Relaxed structures: LaYGa2O6

Hydrostatic pressure was applied to LaYGa2O6. The atoms and the lattice relaxed at each pressure.

LaYGa2O6 (R32), at 5 GPa, relaxed in PBE (VASP):
{"group": "R32", "cell": {"a": 5.499, "c": 13.136}, "sites": [["Ga", "6c", 0, 0, 0.2502], ["La", "3b", 0, 0, 0.5], ["O", "9d", 0, 0.4064, 0], ["O", "9e", 0, 0.5716, 0.5], ["Y", "3a", 0, 0, 0]]}

LaYGa2O6 (R32), at 10 GPa, relaxed in PBE (VASP):
{"group": "R32", "cell": {"a": 5.458, "c": 13.002}, "sites": [["Ga", "6c", 0, 0, 0.2503], ["La", "3b", 0, 0, 0.5], ["O", "9d", 0, 0.4077, 0], ["O", "9e", 0, 0.5702, 0.5], ["Y", "3a", 0, 0, 0]]}

LaYGa2O6 (R32), at 15 GPa, relaxed in PBE (VASP):
{"group": "R32", "cell": {"a": 5.421, "c": 12.883}, "sites": [["Ga", "6c", 0, 0, 0.2504], ["La", "3b", 0, 0, 0.5], ["O", "9d", 0, 0.4088, 0], ["O", "9e", 0, 0.569, 0.5], ["Y", "3a", 0, 0, 0]]}
